Relaxed structures: PdTeO3

In PdTeO3, one O atom in 18 (3-fold site) was replaced by H, N or S. All runs used one cell of 30 atoms, in which the atoms and the lattice relaxed.

H substituting for O (3-fold site) in PdTeO3 (P21/m), 1 in 18, spin-polarized, relaxed in r2SCAN+rVV10:
30
Lattice="3.9074 6.1733 -0.0777 5.1051 -0.0022 -6.3592 -6.5891 -0.0201 -6.0931" pbc="T T T"
O -0.401 0.006 -10.708
O -0.677 2.847 -10.631
Te 0.635 1.532 -10.293
Te 3.085 4.622 -8.566
O 4.259 3.182 -8.21
Te -0.961 4.617 -8.199
O 4.324 6.003 -8.217
O 0.355 3.249 -8.034
O 0.287 6.046 -7.987
O 6.348 4.561 -6.84
O 2.46 4.662 -6.706
Pd 5.128 3.017 -6.389
Pd 5.171 6.126 -6.384
Pd 1.277 3.084 -6.274
Pd -2.433 3.201 -6.334
Pd -2.468 6.044 -6.31
Pd -2.644 0.063 -6.182
O 0.087 1.515 -5.872
O 3.927 1.489 -5.947
H -3.136 4.617 -5.855
O -3.821 1.618 -5.749
O 2.093 0.088 -4.47
O -1.561 3.087 -4.455
O -1.806 0.236 -4.363
O 2.113 2.917 -4.442
Te 3.315 1.481 -4.118
Te -0.518 1.579 -4.008
Te 1.863 4.608 -2.347
O 3.099 3.226 -1.997
O 3.057 6.018 -1.972

H substituting for O (3-fold site) in PdTeO3 (P21/m), 1 in 18, spin-polarized, relaxed in rVV10:
30
Lattice="3.9364 6.3798 0.0184 5.0057 -0.0122 -6.184 -6.8155 -0.0048 -6.21" pbc="T T T"
O -0.798 0.044 -10.569
O -1.032 2.937 -10.508
Te 0.313 1.586 -10.153
Te 2.974 4.779 -8.465
Te -1.096 4.762 -8.241
O 4.208 3.323 -8.076
O 4.267 6.178 -8.091
O 0.27 3.377 -8.029
O 0.189 6.217 -7.979
O 6.257 4.722 -6.598
O 2.323 4.821 -6.548
Pd -2.641 3.324 -6.348
Pd -2.681 6.254 -6.31
Pd -2.832 0.061 -6.2
Pd 5.031 3.13 -6.202
Pd 1.131 3.185 -6.198
Pd 5.062 6.331 -6.202
O -0.07 1.564 -5.859
H -3.338 4.785 -5.877
O 3.813 1.55 -5.83
O -4.035 1.66 -5.837
O -1.791 3.178 -4.423
O 1.91 0.113 -4.326
O -2.054 0.283 -4.319
O 1.903 2.979 -4.304
Te 3.175 1.533 -3.954
Te -0.707 1.641 -3.948
Te 1.889 4.772 -2.339
O 3.162 3.36 -1.963
O 3.151 6.186 -1.943

N substituting for O (3-fold site) in PdTeO3 (P21/m), 1 in 18, spin-polarized, relaxed in r2SCAN+rVV10:
30
Lattice="3.8754 6.2551 -0.1202 5.1243 0.0012 -6.4331 -6.4904 -0.0056 -6.0675" pbc="T T T"
O -0.496 2.973 -10.671
O -0.526 0.145 -10.647
Te 0.699 1.548 -10.328
Te 3.087 4.683 -8.602
Te -0.768 4.688 -8.525
O 4.301 3.278 -8.251
O 4.279 6.103 -8.245
O 0.423 3.26 -8.15
O 0.437 6.103 -8.148
O 6.338 4.701 -6.863
N -1.563 4.687 -6.651
O 2.451 4.676 -6.745
Pd 5.142 3.138 -6.424
Pd 1.258 0.002 -6.305
Pd 1.238 3.125 -6.312
Pd 1.256 6.239 -6.311
Pd -2.586 3.146 -6.193
Pd -2.587 6.227 -6.19
O 3.931 1.59 -5.986
O 0.047 1.556 -5.872
O -3.815 1.541 -5.744
O 2.115 0.163 -4.484
O 2.064 2.986 -4.478
O -1.777 0.135 -4.364
O -1.764 2.961 -4.341
Te 3.303 1.594 -4.145
Te -0.564 1.542 -4.008
Te 1.818 4.698 -2.296
O 3.013 3.276 -1.957
O 3.014 6.12 -1.956

N substituting for O (3-fold site) in PdTeO3 (P21/m), 1 in 18, spin-polarized, relaxed in rVV10:
30
Lattice="3.9099 6.4618 -0.0228 5.013 0.0017 -6.2542 -6.7079 -0.0036 -6.1842" pbc="T T T"
O -0.899 0.17 -10.527
O -0.892 3.034 -10.545
Te 0.37 1.6 -10.183
Te -0.912 4.846 -8.529
Te 2.974 4.84 -8.51
O 0.336 3.4 -8.131
O 4.236 3.412 -8.131
O 0.344 6.284 -8.129
O 4.224 6.276 -8.129
N -1.722 4.841 -6.613
O 2.317 4.839 -6.599
O 6.233 4.853 -6.615
Pd 1.108 0.003 -6.224
Pd 1.094 3.235 -6.232
Pd 5.025 3.236 -6.245
Pd -2.765 3.263 -6.21
Pd -2.765 6.419 -6.207
Pd 1.107 6.453 -6.232
O -0.112 1.614 -5.859
O 3.807 1.629 -5.874
O -4.011 1.603 -5.828
O -2.015 0.178 -4.321
O 1.903 0.202 -4.341
O -1.997 3.041 -4.299
O 1.873 3.061 -4.34
Te 3.157 1.643 -3.983
Te -0.745 1.602 -3.941
Te 1.851 4.85 -2.282
O 3.097 3.411 -1.918
O 3.099 6.29 -1.917

S substituting for O (3-fold site) in PdTeO3 (P21/m), 1 in 18, relaxed in r2SCAN+rVV10:
30
Lattice="3.922 6.4594 -0.0878 5.1276 0.0031 -6.3246 -6.6001 -0.0201 -6.0391" pbc="T T T"
O -0.52 3.091 -10.574
O -0.837 0.332 -10.438
Te 0.567 1.581 -10.206
Te -0.693 4.823 -8.564
Te 3.112 4.821 -8.496
O 0.479 3.378 -8.145
O 4.351 3.443 -8.149
O 0.518 6.224 -8.136
O 4.268 6.265 -8.122
O 2.437 4.78 -6.658
O 6.345 4.893 -6.71
Pd 5.041 0.11 -6.275
Pd 1.215 3.205 -6.263
Pd 5.16 3.304 -6.317
Pd 1.261 6.371 -6.253
Pd 1.225 0.023 -6.238
S -1.391 4.825 -6.222
Pd -2.75 3.096 -6.086
O 3.863 1.797 -5.924
O 0.018 1.611 -5.844
O -3.961 1.422 -5.734
O -1.77 0.051 -4.362
O 2.106 0.249 -4.436
O 1.953 3.069 -4.393
O -1.959 2.823 -4.238
Te 3.247 1.722 -4.082
Te -0.631 1.508 -3.985
Te 1.872 4.87 -2.233
O 3.052 3.439 -1.888
O 3.069 6.294 -1.9

S substituting for O (3-fold site) in PdTeO3 (P21/m), 1 in 18, relaxed in rVV10:
30
Lattice="3.9576 6.6547 0.0019 5.0405 -0.0011 -6.1468 -6.8064 -0.0168 -6.1276" pbc="T T T"
O -0.89 3.148 -10.425
O -1.162 0.347 -10.295
Te 0.272 1.631 -10.035
Te -0.829 4.981 -8.556
Te 3.019 4.966 -8.403
O 0.4 3.521 -8.107
O 0.422 6.407 -8.094
O 4.292 3.559 -8.029
O 4.237 6.426 -8.015
O 2.321 4.939 -6.514
O 6.261 5.028 -6.471
Pd 1.097 0.019 -6.154
Pd 1.093 3.308 -6.174
S -1.545 4.971 -6.162
Pd 1.126 6.577 -6.162
Pd 4.96 0.095 -6.093
Pd -2.914 3.2 -6.083
Pd 5.056 3.391 -6.14
O -4.142 1.482 -5.79
O -0.115 1.663 -5.82
O 3.758 1.825 -5.804
O -1.984 0.092 -4.304
O 1.911 0.272 -4.286
O 1.796 3.136 -4.254
O -2.165 2.905 -4.183
Te -0.793 1.568 -3.904
Te 3.121 1.755 -3.912
Te 1.912 5.008 -2.22
O 3.145 3.561 -1.854
O 3.159 6.451 -1.858
